Relaxed structures: MgCdSSe

Films of MgCdSSe were cut with (100) or (110) faces. Each has the bulk's composition, and bare surfaces. Indices refer to the conventional cell of the ordered crystal (Pmn21). The in-plane lattice was held at the bulk's, and all atoms relaxed.

MgCdSSe (Pmn21), relaxed in HSE06:
{"group": "Pmn2_1", "cell": {"a": 4.178, "b": 7.284, "c": 6.76}, "sites": [["Cd", "2a", 0, 0.403, 0.4888], ["Mg", "2a", 0, 0.0689, 0.009], ["S", "2a", 0, 0.0687, 0.3754], ["Se", "2a", 0, 0.4021, 0.8808]]}

MgCdSSe (Pmn21), relaxed in PBEsol:
{"group": "Pmn2_1", "cell": {"a": 4.16, "b": 7.211, "c": 6.73}, "sites": [["Cd", "2a", 0, 0.403, 0.4885], ["Mg", "2a", 0, 0.069, 0.01], ["S", "2a", 0, 0.0688, 0.3764], ["Se", "2a", 0, 0.404, 0.8791]]}

MgCdSSe (Pmn21), relaxed in r2SCAN:
{"group": "Pmn2_1", "cell": {"a": 4.172, "b": 7.283, "c": 6.751}, "sites": [["Cd", "2a", 0, 0.4027, 0.4885], ["Mg", "2a", 0, 0.069, 0.009], ["S", "2a", 0, 0.0684, 0.3753], ["Se", "2a", 0, 0.4017, 0.8811]]}

MgCdSSe (Pmn21), relaxed in r2SCAN+D3(BJ):
{"group": "Pmn2_1", "cell": {"a": 4.15, "b": 7.245, "c": 6.713}, "sites": [["Cd", "2a", 0, 0.4024, 0.4882], ["Mg", "2a", 0, 0.0687, 0.0091], ["S", "2a", 0, 0.068, 0.3753], ["Se", "2a", 0, 0.4012, 0.8814]]}

The (100) surface of MgCdSSe (Pmn21), 10.4 Å film, relaxed in HSE06:
20
Lattice="7.2838 0 0 0 6.7605 0 0 0 21.3202" pbc="T T F"
Se 4.194 2.627 6.178
S 6.849 5.857 6.554
Cd 4.689 0.207 6.818
Mg 6.356 3.592 7.008
Cd 2.973 3.229 8.428
Se 2.998 5.905 8.517
S 0.513 2.457 8.605
Mg 0.553 6.727 8.58
Se 4.316 2.544 10.66
Mg 6.79 3.357 10.66
S 6.806 5.837 10.66
Cd 4.361 6.628 10.66
S 0.513 2.457 12.715
Mg 0.553 6.727 12.74
Se 2.998 5.905 12.804
Cd 2.973 3.229 12.892
Mg 6.356 3.592 14.313
Cd 4.689 0.207 14.502
S 6.849 5.857 14.766
Se 4.194 2.627 15.142

The (100) surface of MgCdSSe (Pmn21), 10.4 Å film, relaxed in PBEsol:
20
Lattice="7.211 0 0 0 6.7303 0 0 0 21.3202" pbc="T T F"
Se 4.11 2.606 6.192
S 6.801 5.844 6.54
Cd 4.672 0.229 6.878
Mg 6.255 3.597 7.043
Cd 2.946 3.203 8.448
Se 2.987 5.859 8.531
S 0.511 2.447 8.607
Mg 0.552 6.696 8.585
Se 4.262 2.516 10.66
Mg 6.728 3.337 10.66
S 6.741 5.809 10.66
Cd 4.323 6.592 10.66
S 0.511 2.447 12.713
Mg 0.552 6.696 12.735
Se 2.987 5.859 12.789
Cd 2.946 3.203 12.872
Mg 6.255 3.597 14.277
Cd 4.672 0.229 14.442
S 6.801 5.844 14.78
Se 4.11 2.606 15.128

The (100) surface of MgCdSSe (Pmn21), 10.4 Å film, relaxed in r2SCAN:
20
Lattice="7.2833 0 0 0 6.7519 0 0 0 21.3202" pbc="T T F"
Se 4.186 2.625 6.177
S 6.853 5.853 6.554
Cd 4.695 0.213 6.841
Mg 6.352 3.588 7.004
Cd 2.973 3.218 8.432
Se 2.994 5.895 8.523
S 0.509 2.453 8.604
Mg 0.555 6.719 8.582
Se 4.318 2.541 10.66
Mg 6.79 3.353 10.66
S 6.81 5.829 10.66
Cd 4.365 6.615 10.66
S 0.509 2.453 12.716
Mg 0.555 6.719 12.738
Se 2.994 5.895 12.797
Cd 2.973 3.218 12.888
Mg 6.352 3.588 14.316
Cd 4.695 0.213 14.479
S 6.853 5.853 14.766
Se 4.186 2.625 15.143

The (100) surface of MgCdSSe (Pmn21), 10.4 Å film, relaxed in r2SCAN+D3(BJ):
20
Lattice="7.2449 0 0 0 6.7133 0 0 0 21.3202" pbc="T T F"
Se 4.149 2.617 6.177
S 6.833 5.824 6.552
Cd 4.674 0.213 6.846
Mg 6.314 3.568 7.007
Cd 2.953 3.193 8.44
Se 2.984 5.862 8.531
S 0.498 2.437 8.61
Mg 0.555 6.678 8.587
Se 4.292 2.529 10.66
Mg 6.752 3.331 10.66
S 6.783 5.795 10.66
Cd 4.349 6.576 10.66
S 0.498 2.437 12.71
Mg 0.555 6.678 12.733
Se 2.984 5.862 12.789
Cd 2.953 3.193 12.88
Mg 6.314 3.568 14.313
Cd 4.674 0.213 14.475
S 6.833 5.824 14.768
Se 4.149 2.617 15.143

The (110) surface of MgCdSSe (Pmn21), 10.8 Å film, relaxed in HSE06:
24
Lattice="6.7605 0 0 0 8.397 0 0 0 21.5129" pbc="T T F"
Se 2.685 5.642 6.2
S 2.521 1.708 6.513
Cd 0.309 5.662 7.032
Mg 0.292 1.665 7.183
Cd 3.187 7.888 7.444
Mg 3.346 3.65 7.694
Se 5.881 7.882 7.698
S 5.857 3.638 7.917
S 2.431 3.764 10.042
Se 2.5 7.788 10.082
Mg 6.722 3.754 10.245
Cd 6.604 7.787 10.285
Cd 3.224 1.648 11.227
Mg 3.341 5.681 11.268
Se 5.881 1.647 11.431
S 5.811 5.671 11.471
S 2.477 5.797 13.596
Se 2.5 1.553 13.815
Mg 6.726 5.785 13.819
Cd 6.567 1.547 14.069
Mg 3.672 7.77 14.33
Cd 3.689 3.773 14.481
S 5.901 7.727 14.999
Se 6.066 3.793 15.313

The (110) surface of MgCdSSe (Pmn21), 10.8 Å film, relaxed in PBEsol:
24
Lattice="6.7303 0 0 0 8.325 0 0 0 21.5129" pbc="T T F"
Se 2.672 5.597 6.204
S 2.53 1.68 6.486
Cd 0.339 5.607 7.114
Mg 0.323 1.628 7.241
Cd 3.158 7.817 7.463
Mg 3.334 3.61 7.699
Se 5.829 7.792 7.732
S 5.832 3.601 7.942
S 2.413 3.72 10.031
Se 2.469 7.737 10.067
Mg 6.683 3.718 10.262
Cd 6.563 7.716 10.285
Cd 3.198 1.638 11.228
Mg 3.318 5.636 11.251
Se 5.834 1.617 11.446
S 5.778 5.634 11.482
S 2.467 5.753 13.571
Se 2.464 1.562 13.781
Mg 6.699 5.744 13.814
Cd 6.523 1.537 14.049
Mg 3.688 7.726 14.272
Cd 3.704 3.747 14.399
S 5.895 7.674 15.027
Se 6.037 3.757 15.309

The (110) surface of MgCdSSe (Pmn21), 10.8 Å film, relaxed in r2SCAN:
24
Lattice="6.7519 0 0 0 8.3935 0 0 0 21.5129" pbc="T T F"
Se 2.689 5.638 6.2
S 2.521 1.707 6.516
Cd 0.322 5.664 7.058
Mg 0.289 1.662 7.182
Cd 3.173 7.882 7.453
Mg 3.345 3.648 7.696
Se 5.868 7.88 7.7
S 5.848 3.636 7.921
S 2.426 3.766 10.04
Se 2.496 7.784 10.085
Mg 6.712 3.751 10.245
Cd 6.591 7.781 10.286
Cd 3.215 1.65 11.227
Mg 3.336 5.68 11.268
Se 5.872 1.647 11.428
S 5.802 5.665 11.473
S 2.472 5.795 13.592
Se 2.492 1.551 13.813
Mg 6.721 5.783 13.817
Cd 6.549 1.549 14.06
Mg 3.665 7.769 14.331
Cd 3.698 3.767 14.455
S 5.897 7.724 14.997
Se 6.065 3.793 15.312

The (110) surface of MgCdSSe (Pmn21), 10.8 Å film, relaxed in r2SCAN+D3(BJ):
24
Lattice="6.7133 0 0 0 8.3491 0 0 0 21.5129" pbc="T T F"
Se 2.679 5.608 6.191
S 2.509 1.701 6.507
Cd 0.324 5.633 7.072
Mg 0.288 1.655 7.195
Cd 3.151 7.84 7.457
Mg 3.325 3.632 7.696
Se 5.832 7.838 7.722
S 5.811 3.618 7.941
S 2.411 3.75 10.028
Se 2.484 7.741 10.079
Mg 6.673 3.732 10.253
Cd 6.551 7.737 10.298
Cd 3.194 1.644 11.215
Mg 3.316 5.649 11.26
Se 5.84 1.64 11.434
S 5.768 5.631 11.485
S 2.454 5.763 13.572
Se 2.475 1.543 13.791
Mg 6.682 5.749 13.817
Cd 6.508 1.541 14.056
Mg 3.645 7.726 14.318
Cd 3.681 3.748 14.44
S 5.866 7.68 15.006
Se 6.036 3.773 15.322
